Relaxed structures: MgCd2ZnTe4

In MgCd2ZnTe4, a fraction x of the Cd atoms was replaced by Hg. Every composition used one cell of 8 atoms with 2 of these sites, and the atoms and the lattice relaxed.

MgCd2ZnTe4 (Pmm2), relaxed in r2SCAN+D3(BJ) (our DFT code):
{"group": "Pmm2", "cell": {"a": 4.508, "b": 9.048, "c": 6.38}, "sites": [["Cd", "2g", 0, 0.242, 0.0006], ["Mg", "1d", 0.5, 0.5, 0.4983], ["Te", "1a", 0, 0, 0.2773], ["Te", "1b", 0, 0.5, 0.2478], ["Te", "2h", 0.5, 0.2411, 0.7363], ["Zn", "1c", 0.5, 0, 0.5028]]}

MgCd2ZnTe4 (Pmm2), relaxed in r2SCAN-L (VASP):
{"group": "Pmm2", "cell": {"a": 4.537, "b": 9.097, "c": 6.427}, "sites": [["Cd", "2g", 0, 0.2428, 0.0004], ["Mg", "1d", 0.5, 0.5, 0.4985], ["Te", "1a", 0, 0, 0.2771], ["Te", "1b", 0, 0.5, 0.2513], ["Te", "2h", 0.5, 0.2422, 0.7348], ["Zn", "1c", 0.5, 0, 0.5027]]}

MgCd2ZnTe4 (Pmm2), relaxed in HSE12 (our DFT code):
{"group": "Pmm2", "cell": {"a": 4.533, "b": 9.097, "c": 6.426}, "sites": [["Cd", "2g", 0, 0.2431, 0.0005], ["Mg", "1d", 0.5, 0.5, 0.4986], ["Te", "1a", 0, 0, 0.2746], ["Te", "1b", 0, 0.5, 0.2485], ["Te", "2h", 0.5, 0.2417, 0.7375], ["Zn", "1c", 0.5, 0, 0.5024]]}

MgCdHgZnTe4 (Pm), relaxed in PBEsol (our DFT code):
{"group": "Pm", "cell": {"a": 6.345, "b": 4.51, "c": 9.051, "beta": 90.01}, "sites": [["Cd", "1a", 0.0005, 0, 0.758], ["Hg", "1a", 0.0006, 0, 0.2399], ["Mg", "1b", 0.4982, 0.5, 0.501], ["Te", "1a", 0.2454, 0, 0.5004], ["Te", "1a", 0.2783, 0, 0.9991], ["Te", "1b", 0.7362, 0.5, 0.2404], ["Te", "1b", 0.738, 0.5, 0.7607], ["Zn", "1b", 0.5029, 0.5, 0.0005]]}

MgCdHgZnTe4 (Pm), relaxed in r2SCAN (our DFT code):
{"group": "Pm", "cell": {"a": 6.411, "b": 4.544, "c": 9.111, "beta": 90.03}, "sites": [["Cd", "1a", 0.0001, 0, 0.7576], ["Hg", "1a", 0.0007, 0, 0.2398], ["Mg", "1b", 0.4972, 0.5, 0.501], ["Te", "1a", 0.2478, 0, 0.5004], ["Te", "1a", 0.2785, 0, 0.999], ["Te", "1b", 0.7352, 0.5, 0.2417], ["Te", "1b", 0.7367, 0.5, 0.7597], ["Zn", "1b", 0.5037, 0.5, 0.0008]]}

MgCdHgZnTe4 (Pm), relaxed in r2SCAN+D3(BJ) (our DFT code):
{"group": "Pm", "cell": {"a": 6.37, "b": 4.516, "c": 9.057, "beta": 90.04}, "sites": [["Cd", "1a", 0.0002, 0, 0.7574], ["Hg", "1a", 0.0008, 0, 0.2398], ["Mg", "1b", 0.4976, 0.5, 0.5011], ["Te", "1a", 0.2481, 0, 0.5003], ["Te", "1a", 0.2786, 0, 0.9989], ["Te", "1b", 0.735, 0.5, 0.2419], ["Te", "1b", 0.7365, 0.5, 0.7597], ["Zn", "1b", 0.5034, 0.5, 0.0009]]}

MgCdHgZnTe4 (Pm), relaxed in r2SCAN-L (VASP):
{"group": "Pm", "cell": {"a": 6.431, "b": 4.549, "c": 9.114, "beta": 90.0}, "sites": [["Cd", "1a", 0.9999, 0, 0.7561], ["Hg", "1a", 0.9995, 0, 0.2399], ["Mg", "1b", 0.5025, 0.5, 0.5027], ["Te", "1a", 0.7207, 0, 0.9976], ["Te", "1a", 0.7477, 0, 0.5007], ["Te", "1b", 0.2641, 0.5, 0.759], ["Te", "1b", 0.269, 0.5, 0.2433], ["Zn", "1b", 0.4966, 0.5, 0.0008]]}

MgCdHgZnTe4 (Pm), relaxed in HSE12 (our DFT code):
{"group": "Pm", "cell": {"a": 6.414, "b": 4.537, "c": 9.1, "beta": 90.02}, "sites": [["Cd", "1a", 0, 0, 0.7567], ["Hg", "1a", 0.0007, 0, 0.2419], ["Mg", "1b", 0.4982, 0.5, 0.5003], ["Te", "1a", 0.2485, 0, 0.5001], ["Te", "1a", 0.275, 0, 0.9998], ["Te", "1b", 0.7372, 0.5, 0.7586], ["Te", "1b", 0.7377, 0.5, 0.242], ["Zn", "1b", 0.5027, 0.5, 0.0007]]}

MgHg2ZnTe4 (Pmm2), relaxed in r2SCAN+D3(BJ) (our DFT code):
{"group": "Pmm2", "cell": {"a": 4.523, "b": 9.077, "c": 6.353}, "sites": [["Hg", "2g", 0, 0.2408, 0.0008], ["Mg", "1d", 0.5, 0.5, 0.4975], ["Te", "1a", 0, 0, 0.2793], ["Te", "1b", 0, 0.5, 0.2484], ["Te", "2h", 0.5, 0.2409, 0.7348], ["Zn", "1c", 0.5, 0, 0.5037]]}

MgHg2ZnTe4 (Pmm2), relaxed in HSE12 (our DFT code):
{"group": "Pmm2", "cell": {"a": 4.54, "b": 9.11, "c": 6.399}, "sites": [["Hg", "2g", 0, 0.2424, 0.0005], ["Mg", "1d", 0.5, 0.5, 0.4981], ["Te", "1a", 0, 0, 0.275], ["Te", "1b", 0, 0.5, 0.2485], ["Te", "2h", 0.5, 0.2415, 0.7372], ["Zn", "1c", 0.5, 0, 0.5029]]}
